Computed properties of AsCl5 (P21/c)

This crystal was derived from BiF5 (I4/m) by replacing Bi by Nb, then replacing F by Cl, then relaxing it anew from a structure of space group P21/c, then replacing Nb by As.

Structure relaxed by PBE+D3(BJ) in our DFT code. Also run on that structure: the hybrid HSE06 (VASP).

Computing times, on virtual CPUs of a shared Intel Xeon (Granite Rapids) server
Method | k-points | One run
PBE+D3(BJ) (our DFT code) | 4×2×3 | 2.7 min on 2 CPUs
r2SCAN+D3(BJ) (our DFT code) | 4×2×3 | 62 s on 4 CPUs
HSE06 (VASP) | 2×1×1 | not given
One run is the wall time to compute the 24-atom cell from scratch, at fixed geometry with those k-points, plus any analysis of its bands, orbitals and charges, which differs between methods.

An atom moved by 1.4 Å as the cell relaxed, so its bonds may not be those that it was built with. The cell's proportions changed by 25% as it relaxed. The HSE06 k-mesh misses a band edge, which was reached by a step of 0.11 eV along the PBE+D3(BJ) bands.

data_AsCl5
_symmetry_space_group_name_H-M 'P21/c'
_symmetry_Int_Tables_number 14
_cell_length_a 6.546
_cell_length_b 11.062
_cell_length_c 11.603
_cell_angle_alpha 90
_cell_angle_beta 121.74
_cell_angle_gamma 90
loop_
_atom_site_label
_atom_site_fract_x
_atom_site_fract_y
_atom_site_fract_z
Cl1 0.4091 0.6779 0.0484
Cl2 0.468 0.1239 0.0982
Cl3 0.0771 0.1151 0.3877
Cl4 0.0658 0.8898 0.1449
Cl5 0.2451 0.3576 0.224
As1 0.2623 0.2842 0.4043

At 0 K, PBE+D3(BJ) finds a vibration that is very soft or unstable.

Property | Method and value
Band gap (eV) | PBE+D3(BJ) gives 1.37, HSE06 gives 2.75
Formation energy (eV/atom) | PBE+D3(BJ) gives −0.549
Volume per atom (Å³) | PBE+D3(BJ) gives 29.77
Bulk modulus (GPa) | PBE+D3(BJ) gives 6

In PBE+D3(BJ) the gap is indirect; the valence edge is mainly Cl p; the conduction edge is mainly Cl p and As s. In GPAW, PBE+D3(BJ) gives a volume per atom of 28.62 Å³. The machine-learned potential MACE-MPA-0+D3(BJ) has no result, as it relaxes the crystal to another structure.